Relaxed structures: InAlSb2

One point defect at a time was put into InAlSb2: In vacancy; Sb vacancy (next to 4 Al). The perfect cell has 32 atoms. Its lattice was held, and the atoms relaxed.

InAlSb2 (P-4m2), relaxed in r2SCAN:
{"group": "P-4m2", "cell": {"a": 4.498, "c": 12.729}, "sites": [["Al", "2g", 0, 0.5, 0.8821], ["In", "2g", 0, 0.5, 0.3677], ["Sb", "1b", 0.5, 0.5, 0], ["Sb", "1c", 0.5, 0.5, 0.5], ["Sb", "2e", 0, 0, 0.2342]]}

A neutral In vacancy in InAlSb2 (P-4m2), 32-atom cell, relaxed in r2SCAN:
{"group": "Imm2", "cell": {"a": 8.997, "b": 8.997, "c": 25.459}, "sites": [["Al", "2a", 0, 0, 0.1892], ["Al", "2a", 0, 0, 0.6935], ["Al", "2b", 0, 0.5, 0.1909], ["Al", "2b", 0, 0.5, 0.6919], ["Al", "8e", 0.2465, 0.2423, 0.3118], ["In", "2a", 0, 0, 0.9344], ["In", "2b", 0, 0.5, 0.4393], ["In", "2b", 0, 0.5, 0.929], ["In", "8e", 0.2374, 0.2476, 0.563], ["Sb", "4c", 0.2204, 0, 0.374], ["Sb", "4c", 0.246, 0.5, 0.3675], ["Sb", "4c", 0.2466, 0.5, 0.631], ["Sb", "4c", 0.2484, 0, 0.6332], ["Sb", "4d", 0, 0.2143, 0.4907], ["Sb", "4d", 0, 0.249, 0.2498], ["Sb", "4d", 0, 0.2525, 0.7528], ["Sb", "4d", 0, 0.2543, 0.0003]]}

A neutral In vacancy in InAlSb2 (P-4m2), 32-atom cell, relaxed in PBEsol:
{"group": "Imm2", "cell": {"a": 8.964, "b": 8.964, "c": 25.298}, "sites": [["Al", "2a", 0, 0, 0.188], ["Al", "2a", 0, 0, 0.6946], ["Al", "2b", 0, 0.5, 0.191], ["Al", "2b", 0, 0.5, 0.6918], ["Al", "8e", 0.2453, 0.2397, 0.3128], ["In", "2a", 0, 0, 0.9345], ["In", "2b", 0, 0.5, 0.4405], ["In", "2b", 0, 0.5, 0.9278], ["In", "8e", 0.2345, 0.2459, 0.562], ["Sb", "4c", 0.2121, 0, 0.3773], ["Sb", "4c", 0.2447, 0.5, 0.3678], ["Sb", "4c", 0.2451, 0.5, 0.6296], ["Sb", "4c", 0.2474, 0, 0.6332], ["Sb", "4d", 0, 0.2052, 0.4875], ["Sb", "4d", 0, 0.2479, 0.2498], ["Sb", "4d", 0, 0.2538, 0.754], ["Sb", "4d", 0, 0.2558, 0]]}

A neutral Sb vacancy (next to 4 Al) in InAlSb2 (P-4m2), 32-atom cell, relaxed in r2SCAN:
{"group": "F222", "cell": {"a": 12.723, "b": 12.723, "c": 25.459}, "sites": [["Al", "16k", 0.1184, 0.1307, 0.3098], ["Al", "16k", 0.1473, 0.1203, 0.7984], ["In", "16k", 0.1174, 0.1252, 0.0701], ["In", "16k", 0.1279, 0.1262, 0.5654], ["Sb", "4a", 0, 0, 0], ["Sb", "4b", 0, 0, 0.5], ["Sb", "4c", 0.25, 0.25, 0.25], ["Sb", "8g", 0, 0, 0.2514], ["Sb", "8h", 0.25, 0.25, 0.0047], ["Sb", "16k", 0.0179, 0.2431, 0.862], ["Sb", "16k", 0.2457, 0.0037, 0.3661]]}

A neutral Sb vacancy (next to 4 Al) in InAlSb2 (P-4m2), 32-atom cell, relaxed in PBEsol:
{"group": "F222", "cell": {"a": 12.677, "b": 12.677, "c": 25.298}, "sites": [["Al", "16k", 0.1132, 0.1331, 0.31], ["Al", "16k", 0.1648, 0.1176, 0.7912], ["In", "16k", 0.1131, 0.1263, 0.0724], ["In", "16k", 0.1295, 0.1269, 0.5655], ["Sb", "4a", 0, 0, 0], ["Sb", "4b", 0, 0, 0.5], ["Sb", "4c", 0.25, 0.25, 0.25], ["Sb", "8g", 0, 0, 0.2496], ["Sb", "8h", 0.25, 0.25, 0.0071], ["Sb", "16k", 0.0287, 0.2387, 0.8587], ["Sb", "16k", 0.2438, 0.0071, 0.3658]]}
